Relaxed structures: BaTaO3

One point defect at a time was put into BaTaO3: Ba vacancy; Ta vacancy. The perfect cell has 35 atoms. Its lattice was held, and the atoms relaxed.

A neutral Ba vacancy in BaTaO3 (Pm-3m), 35-atom cell, relaxed in PBEsol (VASP):
{"group": "R-3", "cell": {"a": 15.239, "c": 7.054}, "sites": [["Ba", "18f", 0.0464, 0.2351, 0.671], ["O", "9e", 0, 0.5, 0], ["O", "18f", 0.024, 0.6192, 0.3323], ["O", "18f", 0.0242, 0.121, 0.3387], ["O", "18f", 0.0729, 0.8548, 0.9996], ["Ta", "3b", 0, 0, 0.5], ["Ta", "18f", 0.047, 0.2358, 0.166]]}

A neutral Ta vacancy in BaTaO3 (Pm-3m), 35-atom cell, relaxed in PBEsol (VASP):
{"group": "R-3", "cell": {"a": 15.239, "c": 7.054}, "sites": [["Ba", "3a", 0, 0, 0], ["Ba", "18f", 0.0441, 0.2213, 0.6569], ["O", "9e", 0, 0.5, 0], ["O", "18f", 0.0244, 0.6216, 0.34], ["O", "18f", 0.0257, 0.1286, 0.3137], ["O", "18f", 0.0728, 0.8536, 0.9998], ["Ta", "18f", 0.0474, 0.2398, 0.1627]]}
